Relaxed structures: Pd3NiCu2

One point defect at a time was put into Pd3NiCu2: Pd vacancy (next to 8 Cu); Pd vacancy (next to 4 Cu and 4 Ni); N interstitial. The perfect cell has 24 atoms. Its lattice was held, and the atoms relaxed.

A neutral Pd vacancy (next to 8 Cu) in Pd3NiCu2 (P4/mmm), 24-atom cell, spin-polarized, relaxed in PBEsol:
{"group": "I4/mmm", "cell": {"a": 5.848, "c": 18.084}, "sites": [["Cu", "16m", 0.2356, 0.2356, 0.4205], ["Ni", "8f", 0.25, 0.25, 0.25], ["Pd", "2a", 0, 0, 0], ["Pd", "4c", 0, 0.5, 0], ["Pd", "4e", 0, 0, 0.1631], ["Pd", "4e", 0, 0, 0.3294], ["Pd", "8g", 0, 0.5, 0.1659]]}

A neutral Pd vacancy (next to 4 Cu and 4 Ni) in Pd3NiCu2 (P4/mmm), 24-atom cell, spin-polarized, relaxed in PBEsol:
{"group": "I4mm", "cell": {"a": 5.848, "c": 18.084}, "sites": [["Cu", "8c", 0.2403, 0.2403, 0.5839], ["Cu", "8c", 0.2425, 0.2425, 0.4117], ["Ni", "8c", 0.2161, 0.2161, 0.2558], ["Pd", "2a", 0, 0, 0.1575], ["Pd", "2a", 0, 0, 0.4972], ["Pd", "2a", 0, 0, 0.679], ["Pd", "2a", 0, 0, 0.8288], ["Pd", "2a", 0, 0, 0.9979], ["Pd", "4b", 0, 0.5, 0.1717], ["Pd", "4b", 0, 0.5, 0.3319], ["Pd", "4b", 0, 0.5, 0.4975]]}

A neutral N interstitial in Pd3NiCu2 (P4/mmm), 24-atom cell, spin-polarized, relaxed in PBEsol:
{"group": "Immm", "cell": {"a": 5.848, "b": 5.848, "c": 18.084}, "sites": [["Cu", "8m", 0.2341, 0.5, 0.3316], ["Cu", "8m", 0.2377, 0, 0.3322], ["N", "2c", 0, 0, 0.5], ["Ni", "4e", 0.224, 0, 0], ["Ni", "4f", 0.2087, 0.5, 0], ["Pd", "8l", 0, 0.2446, 0.0898], ["Pd", "8l", 0, 0.2485, 0.2463], ["Pd", "8l", 0, 0.2565, 0.4201]]}
